Relaxed structures: GaAl3PSbAs2

In GaAl3PSbAs2, every Ga atom was replaced by B or In. Each began in the structure of GaAl3PSbAs2, and the atoms and the lattice relaxed within its symmetry.

InAl3PSbAs2 (Amm2), held on the lattice of GaAl3PSbAs2, relaxed in PBE (VASP):
{"group": "Amm2", "cell": {"a": 4.101, "b": 8.217, "c": 11.581}, "sites": [["Al", "2a", 0, 0, 0.0071], ["Al", "4e", 0.5, 0.2334, 0.2528], ["As", "4d", 0, 0.2349, 0.869], ["In", "2a", 0, 0, 0.487], ["P", "2b", 0.5, 0, 0.126], ["Sb", "2b", 0.5, 0, 0.6363]]}
